Relaxed structures: Ta5Pd2

In Ta5Pd2, every Pd atom was replaced by Ni, Rh or Pt. Each began in the structure of Ta5Pd2, and the atoms and the lattice relaxed within its symmetry.

Ta5Pd2 (I4/mmm), relaxed in SOGGA (VASP):
{"group": "I4/mmm", "cell": {"a": 3.264, "c": 21.873}, "sites": [["Pd", "4e", 0, 0, 0.2856], ["Ta", "2a", 0, 0, 0], ["Ta", "4e", 0, 0, 0.1511], ["Ta", "4e", 0, 0, 0.4256]]}

Ta5Pd2 (I4/mmm), relaxed in r2SCAN+rVV10 (our DFT code):
{"group": "I4/mmm", "cell": {"a": 3.275, "c": 22.062}, "sites": [["Pd", "4e", 0, 0, 0.286], ["Ta", "2a", 0, 0, 0], ["Ta", "4e", 0, 0, 0.1508], ["Ta", "4e", 0, 0, 0.4258]]}

Ta5Pd2 (I4/mmm), relaxed in HISS (our DFT code):
{"group": "I4/mmm", "cell": {"a": 3.268, "c": 22.339}, "sites": [["Pd", "4e", 0, 0, 0.2864], ["Ta", "2a", 0, 0, 0], ["Ta", "4e", 0, 0, 0.1512], ["Ta", "4e", 0, 0, 0.426]]}

Ta5Ni2 (I4/mmm), relaxed in PBEsol (our DFT code):
{"group": "I4/mmm", "cell": {"a": 3.191, "c": 21.461}, "sites": [["Ni", "4e", 0, 0, 0.2808], ["Ta", "2a", 0, 0, 0], ["Ta", "4e", 0, 0, 0.1595], ["Ta", "4e", 0, 0, 0.4219]]}

Ta5Ni2 (I4/mmm), relaxed in r2SCAN+rVV10 (our DFT code):
{"group": "I4/mmm", "cell": {"a": 3.193, "c": 21.623}, "sites": [["Ni", "4e", 0, 0, 0.2806], ["Ta", "2a", 0, 0, 0], ["Ta", "4e", 0, 0, 0.1601], ["Ta", "4e", 0, 0, 0.4216]]}

Ta5Ni2 (I4/mmm), relaxed in HISS (our DFT code):
{"group": "I4/mmm", "cell": {"a": 3.192, "c": 21.809}, "sites": [["Ni", "4e", 0, 0, 0.2806], ["Ta", "2a", 0, 0, 0], ["Ta", "4e", 0, 0, 0.1615], ["Ta", "4e", 0, 0, 0.4212]]}

Ta5Ni2 (I4/mmm), relaxed in HSE06 (our DFT code):
{"group": "I4/mmm", "cell": {"a": 3.2, "c": 21.769}, "sites": [["Ni", "4e", 0, 0, 0.2807], ["Ta", "2a", 0, 0, 0], ["Ta", "4e", 0, 0, 0.1607], ["Ta", "4e", 0, 0, 0.4218]]}

Ta5Rh2 (I4/mmm), relaxed in PBEsol (our DFT code):
{"group": "I4/mmm", "cell": {"a": 3.282, "c": 21.555}, "sites": [["Rh", "4e", 0, 0, 0.2888], ["Ta", "2a", 0, 0, 0], ["Ta", "4e", 0, 0, 0.1543], ["Ta", "4e", 0, 0, 0.427]]}

Ta5Rh2 (I4/mmm), relaxed in r2SCAN+rVV10 (our DFT code):
{"group": "I4/mmm", "cell": {"a": 3.29, "c": 21.647}, "sites": [["Rh", "4e", 0, 0, 0.2893], ["Ta", "2a", 0, 0, 0], ["Ta", "4e", 0, 0, 0.1543], ["Ta", "4e", 0, 0, 0.4273]]}

Ta5Rh2 (I4/mmm), relaxed in HISS (our DFT code):
{"group": "I4/mmm", "cell": {"a": 3.313, "c": 21.492}, "sites": [["Rh", "4e", 0, 0, 0.291], ["Ta", "2a", 0, 0, 0], ["Ta", "4e", 0, 0, 0.1553], ["Ta", "4e", 0, 0, 0.4286]]}

Ta5Rh2 (I4/mmm), relaxed in HSE06 (our DFT code):
{"group": "I4/mmm", "cell": {"a": 3.324, "c": 21.442}, "sites": [["Rh", "4e", 0, 0, 0.2907], ["Ta", "2a", 0, 0, 0], ["Ta", "4e", 0, 0, 0.1552], ["Ta", "4e", 0, 0, 0.4286]]}

Ta5Pt2 (I4/mmm), relaxed in PBEsol (our DFT code):
{"group": "I4/mmm", "cell": {"a": 3.325, "c": 21.482}, "sites": [["Pt", "4e", 0, 0, 0.2874], ["Ta", "2a", 0, 0, 0], ["Ta", "4e", 0, 0, 0.152], ["Ta", "4e", 0, 0, 0.427]]}

Ta5Pt2 (I4/mmm), relaxed in SOGGA (VASP):
{"group": "I4/mmm", "cell": {"a": 3.317, "c": 21.452}, "sites": [["Pt", "4e", 0, 0, 0.287], ["Ta", "2a", 0, 0, 0], ["Ta", "4e", 0, 0, 0.1522], ["Ta", "4e", 0, 0, 0.4268]]}

Ta5Pt2 (I4/mmm), relaxed in r2SCAN+rVV10 (our DFT code):
{"group": "I4/mmm", "cell": {"a": 3.341, "c": 21.487}, "sites": [["Pt", "4e", 0, 0, 0.2878], ["Ta", "2a", 0, 0, 0], ["Ta", "4e", 0, 0, 0.1522], ["Ta", "4e", 0, 0, 0.4273]]}

Ta5Pt2 (I4/mmm), relaxed in HISS (our DFT code):
{"group": "I4/mmm", "cell": {"a": 3.361, "c": 21.364}, "sites": [["Pt", "4e", 0, 0, 0.2882], ["Ta", "2a", 0, 0, 0], ["Ta", "4e", 0, 0, 0.1528], ["Ta", "4e", 0, 0, 0.4283]]}

Ta5Pt2 (I4/mmm), relaxed in HSE06 (our DFT code):
{"group": "I4/mmm", "cell": {"a": 3.363, "c": 21.409}, "sites": [["Pt", "4e", 0, 0, 0.2881], ["Ta", "2a", 0, 0, 0], ["Ta", "4e", 0, 0, 0.1526], ["Ta", "4e", 0, 0, 0.428]]}

Ta5Ni2 (I4/mmm), held on the lattice of Ta5Pd2, relaxed in r2SCAN (our DFT code):
{"group": "I4/mmm", "cell": {"a": 3.285, "c": 22.152}, "sites": [["Ni", "4e", 0, 0, 0.2815], ["Ta", "2a", 0, 0, 0], ["Ta", "4e", 0, 0, 0.1602], ["Ta", "4e", 0, 0, 0.4217]]}

Ta5Ni2 (I4/mmm), held on the lattice of Ta5Pd2, relaxed in PBEsol (our DFT code):
{"group": "I4/mmm", "cell": {"a": 3.271, "c": 21.918}, "sites": [["Ni", "4e", 0, 0, 0.2814], ["Ta", "2a", 0, 0, 0], ["Ta", "4e", 0, 0, 0.1596], ["Ta", "4e", 0, 0, 0.4219]]}

Ta5Ni2 (I4/mmm), held on the lattice of Ta5Pd2, relaxed in r2SCAN+rVV10 (our DFT code):
{"group": "I4/mmm", "cell": {"a": 3.275, "c": 22.062}, "sites": [["Ni", "4e", 0, 0, 0.2813], ["Ta", "2a", 0, 0, 0], ["Ta", "4e", 0, 0, 0.1602], ["Ta", "4e", 0, 0, 0.4217]]}

Ta5Ni2 (I4/mmm), held on the lattice of Ta5Pd2, relaxed in HISS (our DFT code):
{"group": "I4/mmm", "cell": {"a": 3.268, "c": 22.339}, "sites": [["Ni", "4e", 0, 0, 0.2813], ["Ta", "2a", 0, 0, 0], ["Ta", "4e", 0, 0, 0.1619], ["Ta", "4e", 0, 0, 0.4206]]}

Ta5Ni2 (I4/mmm), held on the lattice of Ta5Pd2, relaxed in HSE06 (our DFT code):
{"group": "I4/mmm", "cell": {"a": 3.281, "c": 22.24}, "sites": [["Ni", "4e", 0, 0, 0.2815], ["Ta", "2a", 0, 0, 0], ["Ta", "4e", 0, 0, 0.1607], ["Ta", "4e", 0, 0, 0.4217]]}
